Relaxed structures: Ta4Nb4CN3

In Ta4Nb4CN3, one Ta atom in 16 (site 2 of 4) was replaced by Sb or W. All runs used one cell of 48 atoms, in which the atoms and the lattice relaxed.

Ta4Nb4CN3 (P3m1), relaxed in r2SCAN (our DFT code):
{"group": "P3m1", "cell": {"a": 3.113, "c": 19.495}, "sites": [["C", "1a", 0, 0, 0.2496], ["N", "1a", 0, 0, 0.4995], ["N", "1a", 0, 0, 0.7524], ["N", "1a", 0, 0, 0.9985], ["Nb", "1b", "1/3", "2/3", 0.3137], ["Nb", "1b", "1/3", "2/3", 0.5632], ["Nb", "1c", "2/3", "1/3", 0.1855], ["Nb", "1c", "2/3", "1/3", 0.6888], ["Ta", "1b", "1/3", "2/3", 0.0611], ["Ta", "1b", "1/3", "2/3", 0.8137], ["Ta", "1c", "2/3", "1/3", 0.4385], ["Ta", "1c", "2/3", "1/3", 0.9356]]}

Ta4Nb4CN3 (P3m1), relaxed in PBEsol (our DFT code):
{"group": "P3m1", "cell": {"a": 3.101, "c": 19.335}, "sites": [["C", "1a", 0, 0, 0.7503], ["N", "1a", 0, 0, 0.0015], ["N", "1a", 0, 0, 0.2483], ["N", "1a", 0, 0, 0.4999], ["Nb", "1b", "1/3", "2/3", 0.4371], ["Nb", "1b", "1/3", "2/3", 0.6864], ["Nb", "1c", "2/3", "1/3", 0.3111], ["Nb", "1c", "2/3", "1/3", 0.8141], ["Ta", "1b", "1/3", "2/3", 0.187], ["Ta", "1b", "1/3", "2/3", 0.9392], ["Ta", "1c", "2/3", "1/3", 0.0641], ["Ta", "1c", "2/3", "1/3", 0.5609]]}

Ta4Nb4CN3 (P3m1), relaxed in optPBE-vdW (VASP):
{"group": "P3m1", "cell": {"a": 3.133, "c": 19.575}, "sites": [["C", "1a", 0, 0, 0.7502], ["N", "1a", 0, 0, 0.0013], ["N", "1a", 0, 0, 0.2483], ["N", "1a", 0, 0, 0.5001], ["Nb", "1b", "1/3", "2/3", 0.3118], ["Nb", "1b", "1/3", "2/3", 0.8142], ["Nb", "1c", "2/3", "1/3", 0.4368], ["Nb", "1c", "2/3", "1/3", 0.6863], ["Ta", "1b", "1/3", "2/3", 0.0647], ["Ta", "1b", "1/3", "2/3", 0.5618], ["Ta", "1c", "2/3", "1/3", 0.1864], ["Ta", "1c", "2/3", "1/3", 0.9381]]}

Ta4Nb4CN3 (P3m1), relaxed in HSE06 (our DFT code):
{"group": "P3m1", "cell": {"a": 3.102, "c": 19.407}, "sites": [["C", "1a", 0, 0, 0.7502], ["N", "1a", 0, 0, 0.0015], ["N", "1a", 0, 0, 0.2485], ["N", "1a", 0, 0, 0.4998], ["Nb", "1b", "1/3", "2/3", 0.4372], ["Nb", "1b", "1/3", "2/3", 0.6865], ["Nb", "1c", "2/3", "1/3", 0.3112], ["Nb", "1c", "2/3", "1/3", 0.8138], ["Ta", "1b", "1/3", "2/3", 0.1873], ["Ta", "1b", "1/3", "2/3", 0.939], ["Ta", "1c", "2/3", "1/3", 0.0642], ["Ta", "1c", "2/3", "1/3", 0.5608]]}

Sb substituting for Ta (site 2 of 4) in Ta4Nb4CN3 (P3m1), 1 in 16, relaxed in r2SCAN (our DFT code):
{"group": "P3m1", "cell": {"a": 6.215, "c": 19.799}, "sites": [["C", "1c", "2/3", "1/3", 0.2424], ["C", "3d", 0.1667, 0.3335, 0.2456], ["N", "1c", "2/3", "1/3", 0.5029], ["N", "1c", "2/3", "1/3", 0.7549], ["N", "1c", "2/3", "1/3", 0.9976], ["N", "3d", 0.1652, 0.3305, 0.7549], ["N", "3d", 0.1665, 0.333, 0.9976], ["N", "3d", 0.1734, 0.3468, 0.5074], ["Nb", "1a", 0, 0, 0.1818], ["Nb", "1a", 0, 0, 0.6905], ["Nb", "1b", "1/3", "2/3", 0.3124], ["Nb", "1b", "1/3", "2/3", 0.5745], ["Nb", "3d", 0.0028, 0.5014, 0.1822], ["Nb", "3d", 0.3325, 0.1663, 0.566], ["Nb", "3d", 0.3422, 0.1711, 0.3061], ["Nb", "3d", 0.5003, 0.0006, 0.6926], ["Sb", "1a", 0, 0, 0.4074], ["Ta", "1a", 0, 0, 0.9359], ["Ta", "1b", "1/3", "2/3", 0.0592], ["Ta", "1b", "1/3", "2/3", 0.815], ["Ta", "3d", 0.0005, 0.5002, 0.9354], ["Ta", "3d", 0.0094, 0.5047, 0.4452], ["Ta", "3d", 0.3334, 0.1667, 0.0597], ["Ta", "3d", 0.3334, 0.1667, 0.8159]]}

Sb substituting for Ta (site 2 of 4) in Ta4Nb4CN3 (P3m1), 1 in 16, relaxed in PBEsol (our DFT code):
{"group": "P3m1", "cell": {"a": 6.194, "c": 19.593}, "sites": [["C", "1c", "2/3", "1/3", 0.243], ["C", "3d", 0.1668, 0.3336, 0.2463], ["N", "1c", "2/3", "1/3", 0.5032], ["N", "1c", "2/3", "1/3", 0.7541], ["N", "1c", "2/3", "1/3", 0.9977], ["N", "3d", 0.1657, 0.3314, 0.7539], ["N", "3d", 0.1665, 0.333, 0.9978], ["N", "3d", 0.1703, 0.3406, 0.5069], ["Nb", "1a", 0, 0, 0.1828], ["Nb", "1a", 0, 0, 0.6909], ["Nb", "1b", "1/3", "2/3", 0.3123], ["Nb", "1b", "1/3", "2/3", 0.5721], ["Nb", "3d", 0.0028, 0.5014, 0.1829], ["Nb", "3d", 0.3323, 0.1662, 0.5657], ["Nb", "3d", 0.3422, 0.1711, 0.3069], ["Nb", "3d", 0.5003, 0.0005, 0.6924], ["Sb", "1a", 0, 0, 0.4087], ["Ta", "1a", 0, 0, 0.9362], ["Ta", "1b", "1/3", "2/3", 0.0591], ["Ta", "1b", "1/3", "2/3", 0.8143], ["Ta", "3d", 0.0003, 0.5002, 0.9358], ["Ta", "3d", 0.0083, 0.5041, 0.4455], ["Ta", "3d", 0.3333, 0.1667, 0.8149], ["Ta", "3d", 0.3334, 0.1667, 0.0595]]}

Sb substituting for Ta (site 2 of 4) in Ta4Nb4CN3 (P3m1), 1 in 16, relaxed in optPBE-vdW (VASP):
{"group": "P3m1", "cell": {"a": 6.259, "c": 19.859}, "sites": [["C", "1c", "2/3", "1/3", 0.2426], ["C", "3d", 0.1668, 0.3336, 0.246], ["N", "1c", "2/3", "1/3", 0.5032], ["N", "1c", "2/3", "1/3", 0.7541], ["N", "1c", "2/3", "1/3", 0.9978], ["N", "3d", 0.1656, 0.3312, 0.754], ["N", "3d", 0.1666, 0.3331, 0.9979], ["N", "3d", 0.1719, 0.3438, 0.5073], ["Nb", "1a", 0, 0, 0.1824], ["Nb", "1a", 0, 0, 0.6902], ["Nb", "1b", "1/3", "2/3", 0.3126], ["Nb", "1b", "1/3", "2/3", 0.5736], ["Nb", "3d", 0.0029, 0.5015, 0.1826], ["Nb", "3d", 0.3323, 0.1661, 0.5661], ["Nb", "3d", 0.3427, 0.1714, 0.3064], ["Nb", "3d", 0.5003, 0.0006, 0.6919], ["Sb", "1a", 0, 0, 0.4077], ["Ta", "1a", 0, 0, 0.9356], ["Ta", "1b", "1/3", "2/3", 0.06], ["Ta", "1b", "1/3", "2/3", 0.815], ["Ta", "3d", 0.0003, 0.5002, 0.9352], ["Ta", "3d", 0.009, 0.5045, 0.4449], ["Ta", "3d", 0.3333, 0.1666, 0.8156], ["Ta", "3d", 0.3333, 0.1667, 0.0604]]}

Sb substituting for Ta (site 2 of 4) in Ta4Nb4CN3 (P3m1), 1 in 16, relaxed in HSE06 (our DFT code):
{"group": "P3m1", "cell": {"a": 6.196, "c": 19.706}, "sites": [["C", "1c", "2/3", "1/3", 0.2426], ["C", "3d", 0.1669, 0.3339, 0.2457], ["N", "1c", "2/3", "1/3", 0.5036], ["N", "1c", "2/3", "1/3", 0.7541], ["N", "1c", "2/3", "1/3", 0.9976], ["N", "3d", 0.1648, 0.3296, 0.7541], ["N", "3d", 0.1664, 0.3327, 0.9977], ["N", "3d", 0.1731, 0.3461, 0.5078], ["Nb", "1a", 0, 0, 0.1825], ["Nb", "1a", 0, 0, 0.6906], ["Nb", "1b", "1/3", "2/3", 0.3116], ["Nb", "1b", "1/3", "2/3", 0.5745], ["Nb", "3d", 0.0026, 0.5013, 0.1828], ["Nb", "3d", 0.3326, 0.1663, 0.5657], ["Nb", "3d", 0.3417, 0.1708, 0.3058], ["Nb", "3d", 0.5003, 0.0006, 0.6928], ["Sb", "1a", 0, 0, 0.4074], ["Ta", "1a", 0, 0, 0.9363], ["Ta", "1b", "1/3", "2/3", 0.0589], ["Ta", "1b", "1/3", "2/3", 0.8138], ["Ta", "3d", 0.0007, 0.5003, 0.9357], ["Ta", "3d", 0.009, 0.5045, 0.4461], ["Ta", "3d", 0.3334, 0.1667, 0.0595], ["Ta", "3d", 0.3335, 0.1667, 0.8151]]}

W substituting for Ta (site 2 of 4) in Ta4Nb4CN3 (P3m1), 1 in 16, relaxed in r2SCAN (our DFT code):
{"group": "P3m1", "cell": {"a": 6.226, "c": 19.443}, "sites": [["C", "1c", "2/3", "1/3", 0.2506], ["C", "3d", 0.1664, 0.3329, 0.2501], ["N", "1c", "2/3", "1/3", 0.4989], ["N", "1c", "2/3", "1/3", 0.7522], ["N", "1c", "2/3", "1/3", 0.9986], ["N", "3d", 0.1665, 0.3329, 0.9986], ["N", "3d", 0.1669, 0.3338, 0.7519], ["N", "3d", 0.1714, 0.3429, 0.4991], ["Nb", "1a", 0, 0, 0.1861], ["Nb", "1a", 0, 0, 0.6879], ["Nb", "1b", "1/3", "2/3", 0.3136], ["Nb", "1b", "1/3", "2/3", 0.5653], ["Nb", "3d", 0.331, 0.1655, 0.5612], ["Nb", "3d", 0.3313, 0.1656, 0.3148], ["Nb", "3d", 0.5002, 0.0003, 0.1861], ["Nb", "3d", 0.5006, 0.0011, 0.6882], ["Ta", "1a", 0, 0, 0.9355], ["Ta", "1b", "1/3", "2/3", 0.0613], ["Ta", "1b", "1/3", "2/3", 0.8135], ["Ta", "3d", 0.0008, 0.5004, 0.4377], ["Ta", "3d", 0.3334, 0.1667, 0.0614], ["Ta", "3d", 0.3335, 0.1667, 0.8133], ["Ta", "3d", 0.5, 0, 0.9356], ["W", "1a", 0, 0, 0.4424]]}

W substituting for Ta (site 2 of 4) in Ta4Nb4CN3 (P3m1), 1 in 16, relaxed in PBEsol (our DFT code):
{"group": "P3m1", "cell": {"a": 6.202, "c": 19.285}, "sites": [["C", "1c", "2/3", "1/3", 0.2507], ["C", "3d", 0.1665, 0.333, 0.2503], ["N", "1c", "2/3", "1/3", 0.4994], ["N", "1c", "2/3", "1/3", 0.7514], ["N", "1c", "2/3", "1/3", 0.9986], ["N", "3d", 0.1666, 0.3331, 0.9986], ["N", "3d", 0.1667, 0.3335, 0.7512], ["N", "3d", 0.1695, 0.339, 0.4996], ["Nb", "1a", 0, 0, 0.1864], ["Nb", "1a", 0, 0, 0.6883], ["Nb", "1b", "1/3", "2/3", 0.3135], ["Nb", "1b", "1/3", "2/3", 0.5643], ["Nb", "3d", 0.3315, 0.1658, 0.3146], ["Nb", "3d", 0.3319, 0.1659, 0.5614], ["Nb", "3d", 0.5002, 0.0004, 0.1865], ["Nb", "3d", 0.5003, 0.0006, 0.6884], ["Ta", "1a", 0, 0, 0.9359], ["Ta", "1b", "1/3", "2/3", 0.0609], ["Ta", "1b", "1/3", "2/3", 0.8127], ["Ta", "3d", 0, 0.5, 0.936], ["Ta", "3d", 0.0008, 0.5004, 0.4385], ["Ta", "3d", 0.3333, 0.1667, 0.061], ["Ta", "3d", 0.3334, 0.1667, 0.8127], ["W", "1a", 0, 0, 0.4419]]}

W substituting for Ta (site 2 of 4) in Ta4Nb4CN3 (P3m1), 1 in 16, relaxed in optPBE-vdW (VASP):
{"group": "P3m1", "cell": {"a": 6.267, "c": 19.521}, "sites": [["C", "1c", "2/3", "1/3", 0.2507], ["C", "3d", 0.1665, 0.333, 0.2503], ["N", "1c", "2/3", "1/3", 0.4992], ["N", "1c", "2/3", "1/3", 0.7514], ["N", "1c", "2/3", "1/3", 0.9988], ["N", "3d", 0.1665, 0.333, 0.9989], ["N", "3d", 0.1668, 0.3335, 0.7512], ["N", "3d", 0.1702, 0.3405, 0.4994], ["Nb", "1a", 0, 0, 0.1864], ["Nb", "1a", 0, 0, 0.6875], ["Nb", "1b", "1/3", "2/3", 0.3137], ["Nb", "1b", "1/3", "2/3", 0.5649], ["Nb", "3d", 0.3315, 0.1658, 0.3148], ["Nb", "3d", 0.3315, 0.1658, 0.5615], ["Nb", "3d", 0.5002, 0.0003, 0.1864], ["Nb", "3d", 0.5004, 0.0008, 0.6877], ["Ta", "1a", 0, 0, 0.9353], ["Ta", "1b", "1/3", "2/3", 0.062], ["Ta", "1b", "1/3", "2/3", 0.8134], ["Ta", "3d", 0, 0.5, 0.9354], ["Ta", "3d", 0.0009, 0.5005, 0.4376], ["Ta", "3d", 0.3334, 0.1667, 0.0621], ["Ta", "3d", 0.3335, 0.1667, 0.8133], ["W", "1a", 0, 0, 0.4408]]}

W substituting for Ta (site 2 of 4) in Ta4Nb4CN3 (P3m1), 1 in 16, relaxed in HSE06 (our DFT code):
{"group": "P3m1", "cell": {"a": 6.206, "c": 19.349}, "sites": [["C", "1c", "2/3", "1/3", 0.2508], ["C", "3d", 0.1664, 0.3327, 0.2503], ["N", "1c", "2/3", "1/3", 0.4995], ["N", "1c", "2/3", "1/3", 0.7513], ["N", "1c", "2/3", "1/3", 0.9986], ["N", "3d", 0.1666, 0.3332, 0.9986], ["N", "3d", 0.1669, 0.3338, 0.751], ["N", "3d", 0.1718, 0.3436, 0.4998], ["Nb", "1a", 0, 0, 0.1866], ["Nb", "1a", 0, 0, 0.688], ["Nb", "1b", "1/3", "2/3", 0.3134], ["Nb", "1b", "1/3", "2/3", 0.5654], ["Nb", "3d", 0.331, 0.1655, 0.5608], ["Nb", "3d", 0.3311, 0.1655, 0.3145], ["Nb", "3d", 0.5002, 0.0004, 0.1867], ["Nb", "3d", 0.5006, 0.0012, 0.6883], ["Ta", "1a", 0, 0, 0.9358], ["Ta", "1b", "1/3", "2/3", 0.0612], ["Ta", "1b", "1/3", "2/3", 0.8126], ["Ta", "3d", 0.0008, 0.5004, 0.4383], ["Ta", "3d", 0.3333, 0.1667, 0.8124], ["Ta", "3d", 0.3334, 0.1667, 0.0611], ["Ta", "3d", 0.5, 0, 0.9358], ["W", "1a", 0, 0, 0.4439]]}
